Computed properties of Ga6PAs2Sb3 (Pm)

Ga6PAs2Sb3 was modelled from In6PAs2Sb3 (Pm; itself made from InAs by substitution) by replacing In by Ga.

How was it computed?
Our DFT code relaxed the cell in PBEsol, with our DFT code's soft PAW datasets, plane waves to 420 eV, Gaussian smearing of 0.1 eV. A copy was also relaxed with the machine-learned potential PET-MAD-S 1.6.

Computing times, on virtual CPUs of a shared Intel Xeon (Granite Rapids) server
Method | k-points | One run
PBEsol (our DFT code) | 4×7×3 | 2.7 min on 2 CPUs
SCAN (VASP) | 4×7×3 | not given
PET-MAD-S 1.6 | n/a | under 1 s on 1 CPU
One run is the wall time to compute the 12-atom cell from scratch, at fixed geometry with those k-points, plus any analysis of its bands, orbitals and charges, which differs between methods.

The formation energy's elemental references include orthorhombic P.

What does the calculation predict?
Formation energy (eV/atom): PBEsol gives −0.191, PET-MAD-S 1.6 gives −0.308
Volume per atom (Å³): PBEsol gives 25.05, PET-MAD-S 1.6 gives 25.29
Bulk modulus (GPa): PBEsol gives 60, PET-MAD-S 1.6 gives 57
Shear modulus (GPa): PBEsol gives 35, PET-MAD-S 1.6 gives 36
Highest TO phonon at Γ (cm⁻¹): PBEsol gives 329, PET-MAD-S 1.6 gives 326

It has no band gap in PBEsol.

What is known of its stability?
At 0 K, PBEsol finds no imaginary vibration at the zone centre.

Where are the atoms?
The crystal is monoclinic (Pm). Its primitive cell in POSCAR format:
Ga6PAs2Sb3
1.0
7.17 0 0.0012
0 4.1385 0
0.0017 0 10.1317
P As Ga Sb
1 2 6 3
Direct
0.9991 0 0.9934
0.6712 0 0.6656
0.1637 0.5 0.6777
0.854 0.5 0.0698
0.669 0 0.4229
0.5013 0.5 0.737
0.3104 0 0.0771
0.1637 0.5 0.4376
0.0004 0 0.7566
0.839 0.5 0.3293
0.5004 0.5 0.9947
0.3279 0 0.3383